Relaxed structures: BaSr2S3

One point defect at a time was put into BaSr2S3: Sr vacancy; Ba-on-Sr antisite; Ba vacancy. The perfect cell has 24 atoms. Its lattice was held, and the atoms relaxed.

A neutral Sr vacancy in BaSr2S3 (P-3m1), 24-atom cell, spin-polarized, relaxed in r2SCAN:
{"group": "P3m1", "cell": {"a": 8.718, "c": 10.71}, "sites": [["Ba", "1b", "1/3", "2/3", 0.9892], ["Ba", "3d", 0.33, 0.165, 0.0056], ["S", "1a", 0, 0, 0.8215], ["S", "1b", "1/3", "2/3", 0.5013], ["S", "1c", "2/3", "1/3", 0.1796], ["S", "3d", 0.1764, 0.3528, 0.1727], ["S", "3d", 0.3479, 0.1739, 0.5065], ["S", "3d", 0.5006, 0.0011, 0.8202], ["Sr", "1c", "2/3", "1/3", 0.6668], ["Sr", "3d", 0.1639, 0.3278, 0.655], ["Sr", "3d", 0.5001, 0.0001, 0.3407]]}

A neutral Sr vacancy in BaSr2S3 (P-3m1), 24-atom cell, spin-polarized, relaxed in PBEsol:
{"group": "P3m1", "cell": {"a": 8.606, "c": 10.569}, "sites": [["Ba", "1b", "1/3", "2/3", 0.9901], ["Ba", "3d", 0.3295, 0.1648, 0.0064], ["S", "1a", 0, 0, 0.8217], ["S", "1b", "1/3", "2/3", 0.5014], ["S", "1c", "2/3", "1/3", 0.1794], ["S", "3d", 0.1766, 0.3532, 0.1717], ["S", "3d", 0.3484, 0.1742, 0.5068], ["S", "3d", 0.5007, 0.0013, 0.8204], ["Sr", "1c", "2/3", "1/3", 0.6661], ["Sr", "3d", 0.0001, 0.5, 0.3404], ["Sr", "3d", 0.1637, 0.3273, 0.6548]]}

A neutral Ba-on-Sr antisite in BaSr2S3 (P-3m1), 24-atom cell, relaxed in r2SCAN:
{"group": "P3m1", "cell": {"a": 8.718, "c": 10.71}, "sites": [["Ba", "1a", 0, 0, 0.3399], ["Ba", "1b", "1/3", "2/3", 0.9966], ["Ba", "3d", 0.3343, 0.1671, 0.999], ["S", "1a", 0, 0, 0.8205], ["S", "1b", "1/3", "2/3", 0.5001], ["S", "1c", "2/3", "1/3", 0.1796], ["S", "3d", 0.1704, 0.3408, 0.1752], ["S", "3d", 0.3406, 0.1703, 0.5041], ["S", "3d", 0.5001, 0.0002, 0.8206], ["Sr", "1c", "2/3", "1/3", 0.663], ["Sr", "3d", 0.1672, 0.3344, 0.6616], ["Sr", "3d", 0.5, 0, 0.3396]]}

A neutral Ba-on-Sr antisite in BaSr2S3 (P-3m1), 24-atom cell, relaxed in PBEsol:
{"group": "P3m1", "cell": {"a": 8.606, "c": 10.569}, "sites": [["Ba", "1a", 0, 0, 0.3399], ["Ba", "1b", "1/3", "2/3", 0.9965], ["Ba", "3d", 0.3342, 0.1671, 0.999], ["S", "1a", 0, 0, 0.8209], ["S", "1b", "1/3", "2/3", 0.5001], ["S", "1c", "2/3", "1/3", 0.1792], ["S", "3d", 0.1703, 0.3406, 0.175], ["S", "3d", 0.3405, 0.1702, 0.504], ["S", "3d", 0.5001, 0.0002, 0.8209], ["Sr", "1c", "2/3", "1/3", 0.6632], ["Sr", "3d", 0.1672, 0.3344, 0.6616], ["Sr", "3d", 0.5, 0, 0.3395]]}

A neutral Ba vacancy in BaSr2S3 (P-3m1), 24-atom cell, spin-polarized, relaxed in r2SCAN:
{"group": "P-3m1", "cell": {"a": 8.718, "c": 10.71}, "sites": [["Ba", "3e", 0, 0.5, 0], ["S", "1b", 0, 0, 0.5], ["S", "2d", "1/3", "2/3", 0.1803], ["S", "3f", 0, 0.5, 0.5], ["S", "6i", 0.1731, 0.3462, 0.8123], ["Sr", "2d", "1/3", "2/3", 0.6541], ["Sr", "6i", 0.1644, 0.3287, 0.3347]]}

A neutral Ba vacancy in BaSr2S3 (P-3m1), 24-atom cell, spin-polarized, relaxed in PBEsol:
{"group": "P-3m1", "cell": {"a": 8.606, "c": 10.569}, "sites": [["Ba", "3e", 0, 0.5, 0], ["S", "1b", 0, 0, 0.5], ["S", "2d", "1/3", "2/3", 0.1801], ["S", "3f", 0, 0.5, 0.5], ["S", "6i", 0.1735, 0.3471, 0.8125], ["Sr", "2d", "1/3", "2/3", 0.6543], ["Sr", "6i", 0.1643, 0.3287, 0.3345]]}
